Relaxed structures: TaNbW2Se8

Biaxial strain was applied to TaNbW2Se8 in the (010) plane. Positive strain is tensile. Indices refer to the conventional cell of the ordered crystal (Pmm2). On the hexagonal axes of the simpler crystal in which Nb and Ta aren't told apart, (010) is of the type {0001}. The atoms and the rest of the lattice relaxed, so that the only stress is the imposed one.

TaNbW2Se8 (Pmm2), -1.6% biaxial strain in the (010) plane, relaxed in rev-vdW-DF2 (VASP):
{"group": "Pmm2", "cell": {"a": 3.319, "b": 13.035, "c": 5.758}, "sites": [["Nb", "1d", 0.5, 0.5, 0.5031], ["Se", "2g", 0, 0.1289, 0.0001], ["Se", "2g", 0, 0.3665, 0.6669], ["Se", "2h", 0.5, 0.1288, 0.4999], ["Se", "2h", 0.5, 0.3684, 0.1666], ["Ta", "1b", 0, 0.5, 0.9962], ["W", "1a", 0, 0, 0.6668], ["W", "1c", 0.5, 0, 0.1667]]}

TaNbW2Se8 (Pmm2), -0.8% biaxial strain in the (010) plane, relaxed in rev-vdW-DF2 (VASP):
{"group": "Pmm2", "cell": {"a": 3.346, "b": 12.992, "c": 5.805}, "sites": [["Nb", "1d", 0.5, 0.5, 0.5038], ["Se", "2g", 0, 0.1285, 0.0001], ["Se", "2g", 0, 0.3667, 0.6669], ["Se", "2h", 0.5, 0.1285, 0.4999], ["Se", "2h", 0.5, 0.3689, 0.1667], ["Ta", "1b", 0, 0.5, 0.9954], ["W", "1a", 0, 0, 0.6668], ["W", "1c", 0.5, 0, 0.1667]]}

TaNbW2Se8 (Pmm2), +0.8% biaxial strain in the (010) plane, relaxed in rev-vdW-DF2 (VASP):
{"group": "Pmm2", "cell": {"a": 3.4, "b": 12.909, "c": 5.899}, "sites": [["Nb", "1d", 0.5, 0.5, 0.5061], ["Se", "2g", 0, 0.1278, 0.0002], ["Se", "2g", 0, 0.3668, 0.6665], ["Se", "2h", 0.5, 0.1277, 0.5], ["Se", "2h", 0.5, 0.3702, 0.1669], ["Ta", "1b", 0, 0.5, 0.9926], ["W", "1a", 0, 0, 0.667], ["W", "1c", 0.5, 0, 0.1668]]}

TaNbW2Se8 (Pmm2), +1.6% biaxial strain in the (010) plane, relaxed in rev-vdW-DF2 (VASP):
{"group": "Pmm2", "cell": {"a": 3.427, "b": 12.87, "c": 5.945}, "sites": [["Nb", "1d", 0.5, 0.5, 0.507], ["Se", "2g", 0, 0.1275, 0.0002], ["Se", "2g", 0, 0.367, 0.6665], ["Se", "2h", 0.5, 0.1274, 0.4999], ["Se", "2h", 0.5, 0.3707, 0.1671], ["Ta", "1b", 0, 0.5, 0.992], ["W", "1a", 0, 0, 0.6669], ["W", "1c", 0.5, 0, 0.1667]]}

TaNbW2Se8 (Pmm2), +1.6% biaxial strain in the (010) plane, other dimensions held, relaxed in rev-vdW-DF2 (VASP):
{"group": "Pmm2", "cell": {"a": 3.427, "b": 12.952, "c": 5.945}, "sites": [["Nb", "1d", 0.5, 0.5, 0.5069], ["Se", "2g", 0, 0.1268, 0.0001], ["Se", "2g", 0, 0.3677, 0.6666], ["Se", "2h", 0.5, 0.1267, 0.4999], ["Se", "2h", 0.5, 0.3714, 0.1671], ["Ta", "1b", 0, 0.5, 0.9921], ["W", "1a", 0, 0, 0.6669], ["W", "1c", 0.5, 0, 0.1666]]}
